Computed properties of Ru8Si9Ge3 (C2)

Ru8Si9Ge3 was modelled from Ru2Ge3 (P-4c2) by replacing 75% of the Ge by Si in an ordered pattern.

Structure relaxed by r2SCAN in the program VASP. Also run on that structure: the hybrid HSE06 (VASP). Relaxed separately: PBEsol (GPAW) and the machine-learned potential PET-MAD-S 1.6.

Computing times, on virtual CPUs of a shared Intel Xeon server
Method | k-points | One run
r2SCAN (VASP) | 4×4×2 | not given
r2SCAN (GPAW) | 4×4×2 | 3.9 min on 8 CPUs
PBEsol (GPAW) | 4×4×2 | 2 min on 4 CPUs
TPSSh (VASP) | 2×2×1 | not given
HSE06 (VASP) | 2×2×1 | not given
PET-MAD-S 1.6 | n/a | under 1 s on 1 CPU
PBEsol+DMFT (w2dynamics) | 6×6×4 | not given
One run is the wall time to compute the 20-atom cell from scratch, at fixed geometry with those k-points, plus any analysis of its bands, orbitals and charges, which differs between methods. DMFT's k-points and times are for primitive cells, which can have fewer atoms, and one run covers its bands and all the iterations of its loop.

A machine-learned potential finds that this structure, once disturbed, distorts and gains at least 28 meV per atom. A review of the runs doubts the band gap, harmonic-mean electron mass and harmonic-mean hole mass from PBEsol (GPAW), as this method may have relaxed the cell to another structure than the given one.

The crystal is monoclinic, C2 (No. 5), with a = 7.991 Å, b = 7.889 Å, c = 9.002 Å, β = 90.2°. Its sites are Si 2b (0, 0.664, 1/2), 4c (0.040, 0.804, 0.194), 4c (0.273, 0.427, 0.345), 4c (0.078, 0.218, 0.843), 4c (0.223, 0.075, 0.351); Ge 4c (0.173, 0.502, 0.002), 2b (0, 0.325, 1/2); Ru 2b (0, 0.987, 1/2), 2a (0, 0.995, 0), 4c (0.004, 0.499, 0.745), 4c (0.253, 0.242, 0.623), 4c (0.242, 0.247, 0.136).

Property | Method and value
Band gap (eV) | r2SCAN gives 0.51, HSE06 gives 0.99, PBEsol gives 0.30
Formation energy (eV/atom) | r2SCAN gives −0.506, PBEsol gives −0.573, PET-MAD-S 1.6 gives −0.508
Volume per atom (Å³) | r2SCAN gives 14.19, PBEsol gives 14.08, PET-MAD-S 1.6 gives 14.22
Bulk modulus (GPa) | PET-MAD-S 1.6 gives 159
Harmonic-mean electron mass (m_e) | r2SCAN gives 1.845, PBEsol gives 1.683
Harmonic-mean hole mass (m_e) | r2SCAN gives 0.31, PBEsol gives 0.27

In r2SCAN the gap is direct; the conduction edge is mainly Ru d. Dynamical mean-field theory (PBEsol+DMFT in w2dynamics; U = 4.7 eV and J = 0.62 eV on Ru d) describes the paramagnet at 600 K. Such results depend on U and J, and a gap is typically 0.6 eV off. The paramagnet is an insulator, whose gap is set by a wide band with few states. It has a gap of about 0.3 eV and no large unscreened d moment.

At 0 K, PET-MAD-S 1.6 finds a vibration that is very soft or unstable.